Relaxed structures: ZrW2NbC4

Biaxial strain was applied to ZrW2NbC4 in the (001) plane. Positive strain is tensile. Indices refer to the conventional cell of the ordered crystal (C2/m). The atoms and the rest of the lattice relaxed, so that the only stress is the imposed one.

ZrW2NbC4 (C2/m), relaxed in PBEsol (VASP):
{"group": "C2/m", "cell": {"a": 10.368, "b": 3.131, "c": 5.485, "beta": 99.72}, "sites": [["C", "4i", 0.1244, 0.5, 0.877], ["C", "4i", 0.1363, 0, 0.3734], ["Nb", "2a", 0, 0, 0], ["W", "4i", 0.2496, 0.5, 0.2275], ["Zr", "2d", 0, 0.5, 0.5]]}

ZrW2NbC4 (C2/m), +0.8% biaxial strain in the (001) plane, relaxed in r2SCAN (VASP):
{"group": "C2/m", "cell": {"a": 10.515, "b": 3.174, "c": 5.501, "beta": 99.46}, "sites": [["C", "4i", 0.1243, 0.5, 0.8769], ["C", "4i", 0.1359, 0, 0.3719], ["Nb", "2a", 0, 0, 0], ["W", "4i", 0.2494, 0.5, 0.2248], ["Zr", "2d", 0, 0.5, 0.5]]}

ZrW2NbC4 (C2/m), +0.8% biaxial strain in the (001) plane, relaxed in PBEsol (VASP):
{"group": "C2/m", "cell": {"a": 10.451, "b": 3.156, "c": 5.457, "beta": 99.63}, "sites": [["C", "4i", 0.1247, 0.5, 0.8775], ["C", "4i", 0.1362, 0, 0.3732], ["Nb", "2a", 0, 0, 0], ["W", "4i", 0.2499, 0.5, 0.2285], ["Zr", "2d", 0, 0.5, 0.5]]}

ZrW2NbC4 (C2/m), +1.6% biaxial strain in the (001) plane, relaxed in r2SCAN (VASP):
{"group": "C2/m", "cell": {"a": 10.599, "b": 3.199, "c": 5.475, "beta": 99.46}, "sites": [["C", "4i", 0.1246, 0.5, 0.8774], ["C", "4i", 0.1359, 0, 0.3719], ["Nb", "2a", 0, 0, 0], ["W", "4i", 0.2498, 0.5, 0.2256], ["Zr", "2d", 0, 0.5, 0.5]]}

ZrW2NbC4 (C2/m), +1.6% biaxial strain in the (001) plane, relaxed in PBEsol (VASP):
{"group": "C2/m", "cell": {"a": 10.534, "b": 3.181, "c": 5.43, "beta": 99.57}, "sites": [["C", "4i", 0.1252, 0.5, 0.8781], ["C", "4i", 0.1361, 0, 0.373], ["Nb", "2a", 0, 0, 0], ["W", "4i", 0.2497, 0, 0.7705], ["Zr", "2d", 0, 0.5, 0.5]]}

ZrW2NbC4 (C2/m), +2.4% biaxial strain in the (001) plane, relaxed in r2SCAN (VASP):
{"group": "C2/m", "cell": {"a": 10.682, "b": 3.225, "c": 5.45, "beta": 99.49}, "sites": [["C", "4i", 0.125, 0.5, 0.878], ["C", "4i", 0.1359, 0, 0.3719], ["Nb", "2a", 0, 0, 0], ["W", "4i", 0.2498, 0, 0.7736], ["Zr", "2d", 0, 0.5, 0.5]]}

ZrW2NbC4 (C2/m), +2.4% biaxial strain in the (001) plane, relaxed in PBEsol (VASP):
{"group": "C2/m", "cell": {"a": 10.617, "b": 3.206, "c": 5.404, "beta": 99.54}, "sites": [["C", "4i", 0.1256, 0.5, 0.8787], ["C", "4i", 0.136, 0, 0.3728], ["Nb", "2a", 0, 0, 0], ["W", "4i", 0.2494, 0, 0.7694], ["Zr", "2d", 0, 0.5, 0.5]]}

ZrW2NbC4 (C2/m), +2.4% biaxial strain in the (001) plane, other dimensions held, relaxed in r2SCAN (VASP):
{"group": "C2/m", "cell": {"a": 10.682, "b": 3.225, "c": 5.532, "beta": 99.71}, "sites": [["C", "4i", 0.1247, 0.5, 0.8776], ["C", "4i", 0.1359, 0, 0.3708], ["Nb", "2a", 0, 0, 0], ["W", "4i", 0.2495, 0.5, 0.2241], ["Zr", "2d", 0, 0.5, 0.5]]}

ZrW2NbC4 (C2/m), +2.4% biaxial strain in the (001) plane, other dimensions held, relaxed in PBEsol (VASP):
{"group": "C2/m", "cell": {"a": 10.617, "b": 3.206, "c": 5.488, "beta": 99.94}, "sites": [["C", "4i", 0.1252, 0.5, 0.8783], ["C", "4i", 0.1363, 0, 0.3723], ["Nb", "2a", 0, 0, 0], ["W", "4i", 0.2499, 0, 0.7719], ["Zr", "2d", 0, 0.5, 0.5]]}
